Computed properties of AgScSe2 (P42/m)

AgScSe2 was modelled from AgAlSe2 (P42/m) by replacing Al by Sc.

How was it computed?
VASP relaxed the cell in HSE06, with PBE PAW potentials (Sc_sv, Se, Ag), a 450 eV cutoff, Gaussian smearing of 0.02 eV, 25% exact exchange screened at 0.2 1/Å, and energies, forces and stresses corrected to twice the k-points along each axis by r2SCAN's change. A copy was also relaxed with r2SCAN (VASP), the machine-learned potential SevenNet-0 and LAK (VASP).

Computing times, on virtual CPUs of a shared Intel Xeon server
Method | k-points | One run
HSE06 (VASP) | 2×2×2 | 14 min on 1 CPU
r2SCAN (VASP) | 4×4×4 | 3.5 min on 1 CPU
LAK (VASP) | 4×4×4 | 2.9 min on 2 CPUs
OFR2 (VASP) | 4×4×4 | 94 s on 2 CPUs
r2SCAN0 (VASP) | 2×2×2 | 5.2 min on 2 CPUs
SevenNet-0 | n/a | under 1 s on 1 CPU
One run is the wall time to compute the 8-atom cell from scratch, at fixed geometry with those k-points, plus any analysis of its bands, orbitals and charges, which differs between methods. Semilocal runs correct the energies, forces and stresses of HSE06 (VASP) for a coarse k-mesh, and a single run's time leaves them out.

A machine-learned potential finds that this structure, once disturbed, distorts and gains at least 21 meV per atom. The HSE06 k-mesh is coarse, which can put its gap about 0.1 eV off.

Where are the atoms?
The crystal is tetragonal (P42/m). Its primitive cell in POSCAR format:
AgScSe2
1.0
6.2618 0 0
0 6.2618 0
0 0 6.8483
Sc Se Ag
2 4 2
Direct
0 0 0.25
0 0 0.75
0.2474 0.1872 0
0.7526 0.8128 0
0.8128 0.2474 0.5
0.1872 0.7526 0.5
0 0.5 0
0.5 0 0.5

Sc has 4 Se at 2.59 Å.

What does the calculation predict?
Property | Method and value
Band gap (eV) | HSE06 gives 3.29, r2SCAN gives 2.33, LAK gives 2.48
Formation energy (eV/atom) | HSE06 gives −1.120, r2SCAN gives −1.064, SevenNet-0 gives −0.966, LAK gives −1.065
Volume per atom (Å³) | HSE06 gives 33.57, r2SCAN gives 31.30, SevenNet-0 gives 33.29, LAK gives 33.15
Bulk modulus (GPa) | HSE06 gives 8, r2SCAN gives 12
Harmonic-mean electron mass (m_e) | r2SCAN gives 1.281
Harmonic-mean hole mass (m_e) | r2SCAN gives 1.26

In HSE06 the gap is indirect; the conduction edge is mainly Sc d.

What is known of its stability?
At 0 K, PBEsol in the program VASP finds almost no stiffness against one strain.